Relaxed structures: Sb4Se3Te3

The amount of Cl in Sb4Se3Te3 was varied, by putting it in place of one Se atom (6-fold site) in cells of 40 and 20 atoms. In each cell the atoms and the lattice relaxed.

Sb4Se3Te3 (C2/m), relaxed in r2SCAN+rVV10 (our DFT code):
{"group": "C2/m", "cell": {"a": 20.213, "b": 4.158, "c": 7.198, "beta": 96.37}, "sites": [["Sb", "4i", 0.0935, 0.5, 0.1822], ["Sb", "4i", 0.0983, 0, 0.7072], ["Se", "2a", 0, 0, 0], ["Se", "4i", 0.1737, 0.5, 0.8905], ["Te", "2d", 0, 0.5, 0.5], ["Te", "4i", 0.1791, 0, 0.3833]]}

Sb4Se3Te3 (C2/m), relaxed in rVV10 (VASP):
{"group": "C2/m", "cell": {"a": 20.016, "b": 4.269, "c": 7.398, "beta": 96.67}, "sites": [["Sb", "4i", 0.0962, 0.5, 0.1833], ["Sb", "4i", 0.1014, 0, 0.7095], ["Se", "2a", 0, 0, 0], ["Se", "4i", 0.1789, 0.5, 0.8937], ["Te", "2d", 0, 0.5, 0.5], ["Te", "4i", 0.184, 0, 0.3851]]}

Cl substituting for Se (6-fold site) in Sb4Se3Te3 (C2/m), 8.33% Cl, relaxed in r2SCAN+rVV10 (our DFT code):
{"group": "P-1", "cell": {"a": 11.062, "b": 11.067, "c": 11.86, "alpha": 70.41, "beta": 62.82, "gamma": 82.15}, "sites": [["Cl", "1a", 0, 0, 0], ["Sb", "2i", 0.039, 0.8573, 0.8007], ["Sb", "2i", 0.0612, 0.7733, 0.2214], ["Sb", "2i", 0.177, 0.474, 0.8123], ["Sb", "2i", 0.2163, 0.3977, 0.1807], ["Sb", "2i", 0.293, 0.1103, 0.7985], ["Sb", "2i", 0.3333, 0.0365, 0.1873], ["Sb", "2i", 0.4285, 0.7202, 0.8013], ["Sb", "2i", 0.4661, 0.6491, 0.1811], ["Se", "1e", 0.5, 0.5, 0], ["Se", "2i", 0.046, 0.9375, 0.3535], ["Se", "2i", 0.2023, 0.3101, 0.6454], ["Se", "2i", 0.2513, 0.251, 0.0011], ["Se", "2i", 0.3019, 0.1923, 0.3414], ["Se", "2i", 0.4476, 0.5574, 0.6582], ["Te", "2i", 0.0744, 0.6931, 0.6446], ["Te", "2i", 0.126, 0.6271, 0.9972], ["Te", "2i", 0.1738, 0.5579, 0.3598], ["Te", "2i", 0.3286, 0.9421, 0.637], ["Te", "2i", 0.3745, 0.8761, 0.9974], ["Te", "2i", 0.4267, 0.8072, 0.3564]]}

Cl substituting for Se (6-fold site) in Sb4Se3Te3 (C2/m), 8.33% Cl, relaxed in rVV10 (VASP):
{"group": "P-1", "cell": {"a": 11.336, "b": 11.34, "c": 11.892, "alpha": 69.99, "beta": 62.1, "gamma": 82.15}, "sites": [["Cl", "1a", 0, 0, 0], ["Sb", "2i", 0.0407, 0.8559, 0.7993], ["Sb", "2i", 0.0654, 0.7721, 0.2171], ["Sb", "2i", 0.1796, 0.4724, 0.8028], ["Sb", "2i", 0.2142, 0.3956, 0.1864], ["Sb", "2i", 0.2951, 0.1097, 0.7978], ["Sb", "2i", 0.3246, 0.0318, 0.1973], ["Sb", "2i", 0.4317, 0.7218, 0.7953], ["Sb", "2i", 0.464, 0.6464, 0.187], ["Se", "1e", 0.5, 0.5, 0], ["Se", "2i", 0.0452, 0.9375, 0.3584], ["Se", "2i", 0.2058, 0.3137, 0.641], ["Se", "2i", 0.2507, 0.2507, 0.0009], ["Se", "2i", 0.2966, 0.1905, 0.3526], ["Se", "2i", 0.454, 0.5603, 0.6476], ["Te", "2i", 0.0785, 0.6958, 0.6353], ["Te", "2i", 0.1248, 0.6262, 0.9993], ["Te", "2i", 0.1703, 0.5558, 0.3671], ["Te", "2i", 0.3309, 0.9455, 0.63], ["Te", "2i", 0.374, 0.8761, 0.9992], ["Te", "2i", 0.4224, 0.8046, 0.3656]]}

Cl substituting for Se (6-fold site) in Sb4Se3Te3 (C2/m), 16.7% Cl, relaxed in r2SCAN+rVV10 (our DFT code):
20
Lattice="0.7464 4.0744 -7.2239 -0.0654 8.2983 0.0796 10.1082 -2.1499 0.0346" pbc="T T T"
Se 7.246 4.025 -6.375
Se 7.224 8.166 -6.34
Sb 2.533 6.188 -5.865
Sb 2.507 10.276 -5.831
Sb 8.564 1.953 -5.051
Sb 8.655 6.103 -5.017
Te 4.067 4.086 -4.41
Te 4.038 8.237 -4.402
Te 0.373 2.037 -3.612
Te 0.341 6.186 -3.572
Te 6.752 1.986 -2.708
Te 6.723 6.137 -2.7
Sb 2.134 4.12 -2.092
Sb 2.226 8.27 -2.059
Sb 8.283 -0.053 -1.279
Sb 8.257 4.035 -1.245
Se 3.565 2.057 -0.769
Se 3.544 6.197 -0.734
Cl 0 0 0
Se -0.033 4.149 0.04

Cl substituting for Se (6-fold site) in Sb4Se3Te3 (C2/m), 16.7% Cl, relaxed in rVV10 (VASP):
20
Lattice="0.8455 4.3014 -7.4037 0.0004 8.6144 0.0068 9.9546 -2.1523 -0.0528" pbc="T T T"
Se 7.159 4.306 -6.64
Se 7.145 8.614 -6.646
Sb 2.641 6.492 -6.049
Sb 2.647 10.737 -6.048
Sb 8.462 2.148 -5.269
Sb 8.558 6.458 -5.281
Te 4.17 4.304 -4.57
Te 4.182 8.613 -4.581
Te 0.423 2.151 -3.702
Te 0.423 6.458 -3.698
Te 6.619 2.15 -2.868
Te 6.63 6.459 -2.88
Sb 2.243 4.305 -2.169
Sb 2.338 8.616 -2.181
Sb 8.153 0.027 -1.402
Sb 8.159 4.271 -1.401
Se 3.656 2.149 -0.804
Se 3.642 6.457 -0.81
Cl 0 0 0
Se 0 4.307 0.003
